Relaxed structures: BaLaNO

In BaLaNO, a fraction x of the Ba atoms was replaced by Sr. Every composition used one cell of 12 atoms with 3 of these sites, and the atoms and the lattice relaxed.

BaLaNO (Cm), relaxed in r2SCAN (our DFT code):
{"group": "Cm", "cell": {"a": 6.596, "b": 3.809, "c": 6.723, "beta": 109.07}, "sites": [["Ba", "2a", 0.0006, 0, 0.0014], ["La", "2a", 0.0023, 0.5, 0.5065], ["N", "2a", 0.2307, 0, 0.6924], ["O", "2a", 0.2519, 0.5, 0.2561]]}

BaLaNO (started in Cm), relaxed in PBEsol (our DFT code) (doubtful: it relaxed to a cell whose proportions differ from the given one's by over 8%):
{"group": "R3m", "cell": {"a": 3.774, "c": 18.844}, "sites": [["Ba", "3a", 0, 0, 0.9991], ["La", "3a", 0, 0, 0.4979], ["N", "3a", 0, 0, 0.7694], ["O", "3a", 0, 0, 0.2481]]}

BaLaNO (Cm), relaxed in r2SCAN+D3(BJ) (our DFT code):
{"group": "Cm", "cell": {"a": 6.571, "b": 3.794, "c": 6.696, "beta": 109.09}, "sites": [["Ba", "2a", 0.0003, 0, 0.0005], ["La", "2a", 0.0019, 0.5, 0.5056], ["N", "2a", 0.231, 0, 0.6933], ["O", "2a", 0.2523, 0.5, 0.257]]}

BaLaNO (Cm), relaxed in vdW-DF2 (SIESTA):
{"group": "Cm", "cell": {"a": 6.762, "b": 3.905, "c": 6.877, "beta": 109.11}, "sites": [["Ba", "2a", 0.0009, 0, 0.0034], ["La", "2a", 0.4987, 0, 0.4963], ["N", "2a", 0.2679, 0.5, 0.3031], ["O", "2a", 0.2471, 0, 0.7407]]}

Ba2SrLa3N3O3 (Cm), relaxed in PBEsol (our DFT code) (doubtful: it relaxed to a cell whose proportions differ from the given one's by over 8%):
{"group": "Cm", "cell": {"a": 6.466, "b": 11.346, "c": 6.494, "beta": 108.41}, "sites": [["Ba", "4b", 0.4892, 0.1673, 0.9941], ["La", "2a", 0.4978, 0, 0.4963], ["La", "4b", 0.4909, 0.3368, 0.4914], ["N", "2a", 0.2728, 0.5, 0.2955], ["N", "4b", 0.2744, 0.1654, 0.307], ["O", "2a", 0.2334, 0, 0.745], ["O", "4b", 0.2673, 0.3461, 0.7539], ["Sr", "2a", 0.4959, 0.5, 0.001]]}

Ba2SrLa3N3O3 (Cm), relaxed in r2SCAN+D3(BJ) (our DFT code):
{"group": "Cm", "cell": {"a": 6.521, "b": 11.365, "c": 6.555, "beta": 108.92}, "sites": [["Ba", "4b", 0.0058, 0.3327, 0.0048], ["La", "2a", 0.0004, 0.5, 0.5053], ["La", "4b", 0.0066, 0.1635, 0.5077], ["N", "2a", 0.229, 0, 0.7049], ["N", "4b", 0.23, 0.3349, 0.6944], ["O", "2a", 0.2691, 0.5, 0.2525], ["O", "4b", 0.2361, 0.1547, 0.2476], ["Sr", "2a", 0.0011, 0, 0.9977]]}

Ba2SrLa3N3O3 (Cm), relaxed in vdW-DF2 (SIESTA):
{"group": "Cm", "cell": {"a": 6.708, "b": 11.656, "c": 6.752, "beta": 109.07}, "sites": [["Ba", "4b", 0.4978, 0.1672, 0.9999], ["La", "2a", 0.4999, 0, 0.4956], ["La", "4b", 0.4951, 0.3364, 0.4942], ["N", "2a", 0.2699, 0.5, 0.2934], ["N", "4b", 0.2671, 0.165, 0.3021], ["O", "2a", 0.2316, 0, 0.7465], ["O", "4b", 0.261, 0.3438, 0.7496], ["Sr", "2a", 0.4999, 0.5, 0.0036]]}

BaSr2La3N3O3 (Cm), relaxed in PBEsol (our DFT code) (doubtful: it relaxed to a cell whose proportions differ from the given one's by over 8%):
{"group": "Cm", "cell": {"a": 6.438, "b": 11.217, "c": 6.42, "beta": 109.09}, "sites": [["Ba", "2a", 0.3252, 0, 0.9892], ["La", "2a", 0.3241, 0.5, 0.4909], ["La", "4b", 0.3307, 0.1691, 0.4935], ["N", "2a", 0.1023, 0, 0.3035], ["N", "4b", 0.1006, 0.3324, 0.2936], ["O", "2a", 0.1124, 0.5, 0.7599], ["O", "4b", 0.0759, 0.179, 0.7542], ["Sr", "4b", 0.3325, 0.3334, 0.0021]]}

BaSr2La3N3O3 (Cm), relaxed in vdW-DF2 (SIESTA):
{"group": "Cm", "cell": {"a": 6.651, "b": 11.55, "c": 6.649, "beta": 109.27}, "sites": [["Ba", "2a", 0.3302, 0, 0.9958], ["La", "2a", 0.3268, 0.5, 0.4933], ["La", "4b", 0.3315, 0.1692, 0.4943], ["N", "2a", 0.0973, 0, 0.2993], ["N", "4b", 0.0994, 0.3314, 0.2906], ["O", "2a", 0.1073, 0.5, 0.7565], ["O", "4b", 0.0756, 0.1769, 0.7529], ["Sr", "4b", 0.3344, 0.3335, 0.0049]]}

SrLaNO (R3m), relaxed in r2SCAN+D3(BJ) (our DFT code):
{"group": "R3m", "cell": {"a": 3.709, "c": 18.061}, "sites": [["La", "3a", 0, 0, 0.5021], ["N", "3a", 0, 0, 0.237], ["O", "3a", 0, 0, 0.7474], ["Sr", "3a", 0, 0, 0.9991]]}

SrLaNO (R3m), relaxed in vdW-DF2 (SIESTA):
{"group": "R3m", "cell": {"a": 3.803, "c": 18.548}, "sites": [["La", "3a", 0, 0, 0.4984], ["N", "3a", 0, 0, 0.7623], ["O", "3a", 0, 0, 0.2521], ["Sr", "3a", 0, 0, 0.0018]]}
